Relaxed structures: Sb2Se2Te

One point defect at a time was put into Sb2Se2Te: Sb vacancy (next to 6 Se); Sb vacancy (next to 3 Se and 3 Te). The perfect cell has 35 atoms. Its lattice was held, and the atoms relaxed.

Sb2Se2Te (R3m), relaxed in rev-vdW-DF2 (VASP):
{"group": "R3m", "cell": {"a": 4.145, "c": 29.055}, "sites": [["Sb", "3a", 0, 0, 0.3922], ["Sb", "3a", 0, 0, 0.5992], ["Se", "3a", 0, 0, 0.7784], ["Se", "3a", 0, 0, 0.9967], ["Te", "3a", 0, 0, 0.2044]]}

A neutral Sb vacancy (next to 6 Se) in Sb2Se2Te (R3m), 35-atom cell, relaxed in rev-vdW-DF2 (VASP):
{"group": "R3", "cell": {"a": 10.967, "c": 29.055}, "sites": [["Sb", "3a", 0, 0, 0.2591], ["Sb", "9b", 0.0377, 0.8025, 0.9221], ["Sb", "9b", 0.0584, 0.8132, 0.1305], ["Sb", "9b", 0.1365, 0.4224, 0.4633], ["Sb", "9b", 0.1407, 0.4282, 0.2587], ["Se", "3a", 0, 0, 0.0796], ["Se", "3a", 0, 0, 0.8631], ["Se", "9b", 0.0404, 0.8024, 0.7447], ["Se", "9b", 0.0512, 0.8097, 0.5281], ["Se", "9b", 0.1343, 0.4208, 0.0802], ["Se", "9b", 0.141, 0.4303, 0.8613], ["Te", "3a", 0, 0, 0.6537], ["Te", "9b", 0.0474, 0.8096, 0.3196], ["Te", "9b", 0.1443, 0.4298, 0.6526]]}

A neutral Sb vacancy (next to 3 Se and 3 Te) in Sb2Se2Te (R3m), 35-atom cell, relaxed in rev-vdW-DF2 (VASP):
{"group": "R3", "cell": {"a": 10.967, "c": 29.055}, "sites": [["Sb", "3a", 0, 0, 0.7505], ["Sb", "9b", 0.0448, 0.8061, 0.4166], ["Sb", "9b", 0.0497, 0.8046, 0.2127], ["Sb", "9b", 0.1339, 0.4307, 0.7524], ["Sb", "9b", 0.1434, 0.4223, 0.545], ["Se", "3a", 0, 0, 0.1443], ["Se", "3a", 0, 0, 0.3639], ["Se", "9b", 0.045, 0.8084, 0.8129], ["Se", "9b", 0.052, 0.8112, 0.0302], ["Se", "9b", 0.1419, 0.4254, 0.1453], ["Se", "9b", 0.1458, 0.4282, 0.3638], ["Te", "3a", 0, 0, 0.9379], ["Te", "9b", 0.0465, 0.8155, 0.6033], ["Te", "9b", 0.1399, 0.4287, 0.9391]]}
